Relaxed structures: ScCu2

Biaxial strain was applied to ScCu2 in the (001) plane. Positive strain is tensile. The atoms and the rest of the lattice relaxed, so that the only stress is the imposed one.

ScCu2 (I4/mmm), relaxed in PBE (GPAW):
{"group": "I4/mmm", "cell": {"a": 3.314, "c": 8.371}, "sites": [["Cu", "4e", 0, 0, 0.3272], ["Sc", "2a", 0, 0, 0]]}

ScCu2 (I4/mmm), relaxed in PBE+rVV10L (VASP):
{"group": "I4/mmm", "cell": {"a": 3.294, "c": 8.352}, "sites": [["Cu", "4e", 0, 0, 0.3264], ["Sc", "2a", 0, 0, 0]]}

ScCu2 (I4/mmm), relaxed in LDA (CP2K):
{"group": "I4/mmm", "cell": {"a": 3.228, "c": 8.106}, "sites": [["Cu", "4e", 0, 0, 0.3267], ["Sc", "2a", 0, 0, 0]]}

ScCu2 (I4/mmm), -1.6% biaxial strain in the (001) plane, relaxed in PBE (GPAW):
{"group": "I4/mmm", "cell": {"a": 3.261, "c": 8.504}, "sites": [["Cu", "4e", 0, 0, 0.3249], ["Sc", "2a", 0, 0, 0]]}

ScCu2 (I4/mmm), -1.6% biaxial strain in the (001) plane, relaxed in PBE+rVV10L (VASP):
{"group": "I4/mmm", "cell": {"a": 3.241, "c": 8.488}, "sites": [["Cu", "4e", 0, 0, 0.3241], ["Sc", "2a", 0, 0, 0]]}

ScCu2 (I4/mmm), -0.8% biaxial strain in the (001) plane, relaxed in PBE (GPAW):
{"group": "I4/mmm", "cell": {"a": 3.288, "c": 8.435}, "sites": [["Cu", "4e", 0, 0, 0.326], ["Sc", "2a", 0, 0, 0]]}

ScCu2 (I4/mmm), -0.8% biaxial strain in the (001) plane, relaxed in PBE+rVV10L (VASP):
{"group": "I4/mmm", "cell": {"a": 3.267, "c": 8.418}, "sites": [["Cu", "4e", 0, 0, 0.3252], ["Sc", "2a", 0, 0, 0]]}

ScCu2 (I4/mmm), +0.8% biaxial strain in the (001) plane, relaxed in PBE (GPAW):
{"group": "I4/mmm", "cell": {"a": 3.341, "c": 8.311}, "sites": [["Cu", "4e", 0, 0, 0.3283], ["Sc", "2a", 0, 0, 0]]}

ScCu2 (I4/mmm), +0.8% biaxial strain in the (001) plane, relaxed in PBE+rVV10L (VASP):
{"group": "I4/mmm", "cell": {"a": 3.32, "c": 8.292}, "sites": [["Cu", "4e", 0, 0, 0.3275], ["Sc", "2a", 0, 0, 0]]}

ScCu2 (I4/mmm), +1.6% biaxial strain in the (001) plane, relaxed in PBE (GPAW):
{"group": "I4/mmm", "cell": {"a": 3.367, "c": 8.256}, "sites": [["Cu", "4e", 0, 0, 0.3295], ["Sc", "2a", 0, 0, 0]]}

ScCu2 (I4/mmm), +1.6% biaxial strain in the (001) plane, relaxed in PBE+rVV10L (VASP):
{"group": "I4/mmm", "cell": {"a": 3.346, "c": 8.236}, "sites": [["Cu", "4e", 0, 0, 0.3286], ["Sc", "2a", 0, 0, 0]]}

ScCu2 (I4/mmm), +1.6% biaxial strain in the (001) plane, relaxed in r2SCAN (VASP):
{"group": "I4/mmm", "cell": {"a": 3.323, "c": 8.229}, "sites": [["Cu", "4e", 0, 0, 0.3275], ["Sc", "2a", 0, 0, 0]]}

ScCu2 (I4/mmm), +1.6% biaxial strain in the (001) plane, relaxed in LDA (CP2K):
{"group": "I4/mmm", "cell": {"a": 3.28, "c": 7.997}, "sites": [["Cu", "4e", 0, 0, 0.3288], ["Sc", "2a", 0, 0, 0]]}

ScCu2 (I4/mmm), +1.6% biaxial strain in the (001) plane, other dimensions held, relaxed in PBE (GPAW):
{"group": "I4/mmm", "cell": {"a": 3.367, "c": 8.371}, "sites": [["Cu", "4e", 0, 0, 0.3286], ["Sc", "2a", 0, 0, 0]]}

ScCu2 (I4/mmm), +1.6% biaxial strain in the (001) plane, other dimensions held, relaxed in PBE+rVV10L (VASP):
{"group": "I4/mmm", "cell": {"a": 3.346, "c": 8.352}, "sites": [["Cu", "4e", 0, 0, 0.3277], ["Sc", "2a", 0, 0, 0]]}
